Relaxed structures: PtSSe

In PtSSe, one Pt atom in 8 (next to 6 Se) was replaced by Al, Ti or Bi. All runs used one cell of 24 atoms, in which the atoms and the lattice relaxed.

Al substituting for Pt (next to 6 Se) in PtSSe (P3m1), 1 in 8, spin-polarized, relaxed in PBE+D3(BJ) (GPAW):
{"group": "P3m1", "cell": {"a": 7.251, "c": 10.247}, "sites": [["Al", "1a", 0, 0, 0.8786], ["Pt", "1b", "1/3", "2/3", 0.37], ["Pt", "3d", 0.0004, 0.5002, 0.8796], ["Pt", "3d", 0.3334, 0.1667, 0.3702], ["S", "1a", 0, 0, 0.2534], ["S", "1c", "2/3", "1/3", 0.4868], ["S", "3d", 0.1669, 0.3339, 0.4875], ["S", "3d", 0.5001, 0.0002, 0.2542], ["Se", "1b", "1/3", "2/3", 0.7476], ["Se", "1c", "2/3", "1/3", 0.0106], ["Se", "3d", 0.1678, 0.3356, 0.0152], ["Se", "3d", 0.3356, 0.1678, 0.7442]]}

Ti substituting for Pt (next to 6 Se) in PtSSe (P3m1), 1 in 8, relaxed in PBE+D3(BJ) (GPAW):
24
Lattice="3.587 -6.2153 0.0304 -7.1682 0.0034 -0.0038 -0.0056 0.0488 -10.6755" pbc="T T T"
Ti -7.002 -0.244 -9.365
Pt -0.107 -6.128 -9.347
Pt -1.793 -2.954 -9.316
Pt 1.761 -3.024 -9.337
Se 1.773 -5.151 -8.015
Se -3.625 -1.959 -7.956
Se -1.856 -5.027 -7.893
Se 0.016 -2.062 -7.734
S -3.603 -4.118 -5.165
S -5.391 -1.017 -5.169
S -1.812 -1.029 -5.173
S -0.018 -4.132 -5.148
Pt -1.81 -5.154 -3.934
Pt 1.773 -5.161 -3.943
Pt -3.604 -2.05 -3.941
Pt -0.019 -2.056 -3.94
S -0.015 -6.178 -2.724
S 3.561 -6.184 -2.714
S -1.812 -3.083 -2.722
S 1.773 -3.103 -2.732
Se -5.34 -1.102 -0.298
Se -1.863 -0.953 -0.117
Se -3.565 -4.141 0.014
Se -0.041 -4.099 -0.048

Bi substituting for Pt (next to 6 Se) in PtSSe (P3m1), 1 in 8, spin-polarized, relaxed in PBE+D3(BJ) (GPAW):
{"group": "P3m1", "cell": {"a": 7.323, "c": 10.508}, "sites": [["Bi", "1a", 0, 0, 0.8812], ["Pt", "1b", "1/3", "2/3", 0.3712], ["Pt", "3d", 0.3329, 0.1665, 0.3703], ["Pt", "3d", 0.5001, 0.0002, 0.8785], ["S", "1a", 0, 0, 0.2564], ["S", "1c", "2/3", "1/3", 0.4807], ["S", "3d", 0.1665, 0.3331, 0.4833], ["S", "3d", 0.5002, 0.0005, 0.2598], ["Se", "1b", "1/3", "2/3", 0.7494], ["Se", "1c", "2/3", "1/3", 0.008], ["Se", "3d", 0.1852, 0.3704, 0.0233], ["Se", "3d", 0.3637, 0.1818, 0.7359]]}
